Fe4V4Ge7 (I4/mmm)

The starting structure is that of Co4Ti4Si7 (I4/mmm), with Co replaced by Fe, Si replaced by Ge, and Ti replaced by V.

Method
VASP relaxed the atoms and the lattice in PBE, with PBE PAW potentials (V_pv, Fe_pv, Ge_d), a 520 eV cutoff, Gaussian smearing of 0.1 eV and 6×6×6 k-points along the computed cell's own vectors. The spins are collinear and spin–orbit coupling is left out, so no moment has an orbital part. An atom's moment is the part within a sphere round it, so the atoms' moments needn't add up to the cell's. In a test, such moments on V to Ni lay typically 0.2 to 0.4 μB from measured ordered moments. In a test, a search of spin orders like the one below ended with antiparallel spins for three in four known antiferromagnets, and with parallel ones for seven in eight ferromagnets.

Computing times, on virtual CPUs of a shared Intel Xeon server
Method | k-points | Work | Runs | Total CPU time
PBE (VASP) | 6×6×6 | 1 cell of 30 atoms, relaxed | 7 | 32 h
A total includes any relaxation, mostly from another method's geometry, and further runs for band edges, spin states, other properties or references, whose cells and meshes can differ.

The PBE formation energy is against the pure elements, each relaxed by the same method, and has no fitted corrections. In a test on known compounds, such values lay typically 0.05 eV per atom from measured enthalpies, and over 0.18 in one case of ten. It doesn't show whether the crystal is stable against other compounds.

Results
Property | Method and value
Net spin moment of the 30-atom cell | PBE gives 0.00 μB
Formation energy | PBE gives −0.171 eV/atom
Volume | PBE gives 13.62 Å³ per atom

In PBE the state given has antiparallel spins that cancel, and no gap or one of under 0.1 eV. Its spins started with sizes of 2.5 μB on some of the V and 3 μB on Fe. The crystal was first relaxed from a start with parallel spins, and two other patterns of signs were then tried at that geometry. The lower lay 4 meV per atom of Fe or V below the first state, so it was relaxed in its turn and is the one given. The first had parallel spins, with a net moment of 12.10 μB for this cell. So small a difference leaves the true order open. The relaxation kept the symmetry of the atoms and their starting spins. Any distortions of under 0.02 Å were then averaged out.

Structure
The crystal is tetragonal (I4/mmm). Its 30-atom cell in POSCAR format:
Fe4V4Ge7
1.0
0 0 -4.9308
6.4364 -6.4364 -2.4654
-6.4364 -6.4364 2.4654
V Fe Ge
8 8 14
Direct
0.8697 0 0.7393
0.1303 0 0.2607
0.8697 0.2607 0
0.1303 0.7393 0
0.3141 0.1859 0.8141
0.6859 0.8141 0.1859
0.5 0.1859 0.1859
0.5 0.8141 0.8141
0.0973 0.5 0.1946
0.4027 0.5 0.8054
0.0973 0.8054 0.5
0.4027 0.1946 0.5
0.5973 0.8054 0.5
0.9027 0.1946 0.5
0.5973 0.5 0.1946
0.9027 0.5 0.8054
0.6951 0 0.3902
0.3049 0 0.6098
0.6951 0.6098 0
0.3049 0.3902 0
0.7231 0.2769 0.7231
0.2769 0.7231 0.2769
0 0.2769 0.2769
0 0.7231 0.7231
0.0985 0.4015 0.5985
0.9015 0.5985 0.4015
0.5 0.4015 0.4015
0.5 0.5985 0.5985
0.2491 0 0
0.7509 0 0

Spin moments in μB, in the same order of atoms:
PBE: −0.30 −0.30 0.30 0.30 0.00 0.00 0.00 0.00 −1.39 −1.39 1.39 1.39 1.39 1.39 −1.39 −1.39 −0.03 −0.03 0.03 0.03 0.00 0.00 0.00 0.00 0.00 0.00 0.00 0.00 0.00 0.00